Li4Ge4AsP3 (R3m)

This crystal was modelled from NaGeP (R3m) by replacing Na by Li, then replacing 25% of the P by As in an ordered pattern.

How was it computed?
We optimised the atoms and lattice with plane-wave r2SCAN in our DFT code, keeping the symmetry. For comparison we relaxed it with the hybrid HSE06 (our DFT code) and PBEsol (our DFT code).

Computing times, on virtual CPUs of a shared AMD EPYC server
Method | k-points | One run
r2SCAN (our DFT code) | 5×5×5 | 51 s on 1 CPU
PBEsol (our DFT code) | 5×5×5 | 30 s on 1 CPU
r2SCAN+D3(BJ) (VASP) | 5×5×5 | not given
HSE06 (our DFT code) | 5×5×5 | 70 s on 4 CPUs
One run is the wall time to compute the 12-atom cell from scratch, at fixed geometry with those k-points, plus any analysis of its bands, orbitals and charges, which differs between methods.

The formation energy's elemental references include orthorhombic P.

What does the calculation predict?
Property | r2SCAN | HSE06 | PBEsol
Band gap (eV) | 0.43 | 0.72 | 0.34
Formation energy (eV/atom) | −0.360 | −0.343 | −0.324
Volume per atom (Å³) | 19.25 | 19.16 | 18.41
Bulk modulus (GPa) | n/a | 40 | 38
Harmonic-mean electron mass (m_e) | 0.305 | 0.300 | 0.306
Harmonic-mean hole mass (m_e) | 0.44 | 0.42 | 0.43

In r2SCAN the gap is nearly direct in this ordered cell; the valence edge is mainly P p and Ge p. LDA in the program VASP disagrees on the band gap, giving 0.08 eV.

What is known of its stability?
At 0 K, r2SCAN finds no imaginary vibration at the zone centre.

Where are the atoms?
The crystal is trigonal (R3m). Its primitive cell in extended XYZ format, in Å:
12
Lattice="-3.6177 2.0887 -5.0959 -3.6177 -2.0887 5.0959 0 4.1773 5.0959" pbc="T T T"
Li -3.618 2.089 10.143
Li -1.896 1.095 5.057
Li -5.339 1.095 5.057
Li -3.618 4.077 5.057
As -3.618 2.089 -1.708
P -5.408 3.123 3.248
P -1.827 3.123 3.248
P -3.618 0.021 3.248
Ge -3.618 2.089 7.192
Ge -1.811 1.045 2.051
Ge -5.425 1.045 2.051
Ge -3.618 4.175 2.051